Relaxed structures: TiNi5

Superlattices of TiNi5 and TiCu5 were built with (100) interfaces. Each has n planes of Ni and then n of Cu, and n was varied. Each stands free: its atoms and lattice relaxed, so the two kinds of layer share one in-plane lattice. The two pure crystals are given unstrained, in the same structure.

Ti2Cu5Ni5 (Pmmm), 1 + 1 superlattice, relaxed in PBEsol:
{"group": "Pmmm", "cell": {"a": 3.515, "b": 3.628, "c": 10.793}, "sites": [["Cu", "1g", 0, 0.5, 0.5], ["Cu", "2q", 0, 0, 0.329], ["Cu", "2r", 0, 0.5, 0.171], ["Ni", "1f", 0.5, 0.5, 0], ["Ni", "2s", 0.5, 0, 0.1614], ["Ni", "2t", 0.5, 0.5, 0.334], ["Ti", "1a", 0, 0, 0], ["Ti", "1d", 0.5, 0, 0.5]]}

Ti2Cu5Ni5 (Pmmm), 1 + 1 superlattice, relaxed in r2SCAN+rVV10:
{"group": "Pmmm", "cell": {"a": 3.516, "b": 3.631, "c": 10.793}, "sites": [["Cu", "1g", 0, 0.5, 0.5], ["Cu", "2q", 0, 0, 0.3286], ["Cu", "2r", 0, 0.5, 0.1712], ["Ni", "1f", 0.5, 0.5, 0], ["Ni", "2s", 0.5, 0, 0.1617], ["Ni", "2t", 0.5, 0.5, 0.3338], ["Ti", "1a", 0, 0, 0], ["Ti", "1d", 0.5, 0, 0.5]]}

Ti2Cu5Ni5 (Pmmm), 1 + 1 superlattice, relaxed in HSE06:
{"group": "Pmmm", "cell": {"a": 3.507, "b": 3.674, "c": 10.963}, "sites": [["Cu", "1g", 0, 0.5, 0.5], ["Cu", "2q", 0, 0, 0.3281], ["Cu", "2r", 0, 0.5, 0.1712], ["Ni", "1f", 0.5, 0.5, 0], ["Ni", "2s", 0.5, 0, 0.1577], ["Ni", "2t", 0.5, 0.5, 0.3362], ["Ti", "1a", 0, 0, 0], ["Ti", "1d", 0.5, 0, 0.5]]}

Ti2Cu5Ni5 (Pmma), 2 + 2 superlattice, relaxed in PBEsol:
{"group": "Pmma", "cell": {"a": 10.711, "b": 3.624, "c": 7.112}, "sites": [["Cu", "2f", 0.25, 0.5, 0.6223], ["Cu", "4i", 0.084, 0, 0.6272], ["Cu", "4j", 0.0769, 0.5, 0.3696], ["Ni", "2f", 0.25, 0.5, 0.1284], ["Ni", "4i", 0.0846, 0, 0.1245], ["Ni", "4j", 0.0831, 0.5, 0.8818], ["Ti", "2e", 0.25, 0, 0.3554], ["Ti", "2e", 0.25, 0, 0.8922]]}

Ti2Cu5Ni5 (Pmma), 2 + 2 superlattice, relaxed in r2SCAN+rVV10:
{"group": "Pmma", "cell": {"a": 10.705, "b": 3.627, "c": 7.114}, "sites": [["Cu", "2f", 0.25, 0.5, 0.6222], ["Cu", "4i", 0.0838, 0, 0.6271], ["Cu", "4j", 0.0765, 0.5, 0.3695], ["Ni", "2f", 0.25, 0.5, 0.1286], ["Ni", "4i", 0.0842, 0, 0.1245], ["Ni", "4j", 0.0829, 0.5, 0.8822], ["Ti", "2e", 0.25, 0, 0.3552], ["Ti", "2e", 0.25, 0, 0.8921]]}

Ti2Cu5Ni5 (Pmma), 2 + 2 superlattice, relaxed in HSE06:
{"group": "Pmma", "cell": {"a": 10.823, "b": 3.661, "c": 7.159}, "sites": [["Cu", "2f", 0.25, 0.5, 0.6211], ["Cu", "4i", 0.0851, 0, 0.628], ["Cu", "4j", 0.0757, 0.5, 0.3673], ["Ni", "2f", 0.25, 0.5, 0.13], ["Ni", "4i", 0.087, 0, 0.1245], ["Ni", "4j", 0.085, 0.5, 0.8841], ["Ti", "2e", 0.25, 0, 0.3487], ["Ti", "2e", 0.25, 0, 0.8961]]}

TiCu5 (Cmmm), relaxed in PBEsol:
{"group": "Cmmm", "cell": {"a": 3.746, "b": 10.803, "c": 3.609}, "sites": [["Cu", "2c", 0, 0.5, 0.5], ["Cu", "4i", 0, 0.3317, 0], ["Cu", "4j", 0, 0.17, 0.5], ["Ti", "2a", 0, 0, 0]]}

TiCu5 (Cmmm), relaxed in r2SCAN+rVV10:
{"group": "Cmmm", "cell": {"a": 3.756, "b": 10.797, "c": 3.611}, "sites": [["Cu", "2c", 0, 0.5, 0.5], ["Cu", "4i", 0, 0.3313, 0], ["Cu", "4j", 0, 0.1704, 0.5], ["Ti", "2a", 0, 0, 0]]}

TiCu5 (Cmmm), relaxed in HSE06:
{"group": "Cmmm", "cell": {"a": 3.815, "b": 11.056, "c": 3.631}, "sites": [["Cu", "2c", 0, 0.5, 0.5], ["Cu", "4i", 0, 0.3326, 0], ["Cu", "4j", 0, 0.1701, 0.5], ["Ti", "2a", 0, 0, 0]]}
